KLiMgSe2 (I-4m2)

The starting structure is a calculated one, made by putting other elements into a structure from the Materials Project or the Crystallography Open Database and relaxing it with the learned potential PET-OMat.

Structure relaxed by r2SCAN in the program VASP. Also run on that structure: G0W0@r2SCAN (VASP).

Computing times, on virtual CPUs of a shared AMD EPYC server
Method | k-points | One run
r2SCAN (VASP) | 6×6×6 | not given
r2SCAN+D3(BJ) (GPAW) | 6×6×6 | 6.1 min on 2 CPUs
MVS (VASP) | 6×6×6 | not given
r2SCAN0 (VASP) | 4×4×4 | not given
HSE06 (VASP) | 4×4×4 | not given
G0W0@r2SCAN (VASP) | 3×3×3 | not given
evGW0@r2SCAN (VASP) | 3×3×3 | not given
RPA@r2SCAN (VASP) | n/a | not given
One run is the wall time to compute the 5-atom cell from scratch, at fixed geometry with those k-points, plus any analysis of its bands, orbitals and charges, which differs between methods. The RPA's time for a cell covers about twenty starts of its program, on the primitive cell and several k-meshes, which count as one run.

The G0W0@r2SCAN k-mesh misses a band edge, which was reached by a step of 0.33 eV along the r2SCAN bands. For the thermal conductivity, force constants were fitted to randomly displaced supercells, with k-meshes of their own, for the phonons' Boltzmann equation with three-phonon, four-phonon and isotope scattering. The crystal is perfect, ordered and at its 0 K volume, and conduction and scattering by electrons are left out. With r2SCAN or PBEsol, half of about 90 measured crystals came within a fifth and nine in ten within a factor of 2, not counting the softest and most anharmonic, for which no value is given. Heat that tunnels between modes is added, by Wigner's formula. Where no program gave Born charges under r2SCAN, PBEsol's were used, which in eleven tests changed a value by up to 4%. Where vibrations are sensitive to thermal motion, as here, PBEsol has typically come out a sixth too low. A random alloy can conduct several times less than an ordered one, and tens of times less if its masses differ widely. A learned potential lacks long-range dipole forces, and is typically 10 to 25% from DFT.

The crystal is tetragonal (I-4m2). Its primitive cell in POSCAR format:
KLiMgSe2
1.0
0 -4.2463 0
-4.2463 0 0
2.1231 -2.1231 -6.9463
Li Mg K Se
1 1 1 2
Direct
0.25 0.25 0.5
0.75 0.75 0.5
0 0 0
0.3546 0.6454 0.2908
0.6454 0.3546 0.7092

Property | r2SCAN | G0W0@r2SCAN
Band gap (eV) | 3.12 | 4.29
Formation energy (eV/atom) | −1.486 | n/a
Volume per atom (Å³) | 25.05 | n/a
Mean lattice thermal conductivity at 300 K (W/(m K)) | 1.63 | n/a

In r2SCAN the gap is indirect; the valence edge is mainly Se p. In Quantum ESPRESSO, PBEsol gives a mean lattice thermal conductivity at 300 K of 1.53 W/(m K) (while in VASP it gives 1.40 W/(m K)). The self-consistent evGW0@r2SCAN in the program VASP gives a band gap of 4.43 eV.

At 0 K, PBEsol in the program VASP finds no imaginary vibration at the zone centre. The RPA's numerical error is about 5 meV per atom in a crystal with a clear gap and 15 in one without, or at times three times that, so it doesn't resolve smaller differences. In RPA@r2SCAN (VASP), at the r2SCAN geometry, this crystal's formation energy from the elements is −1.501 eV/atom.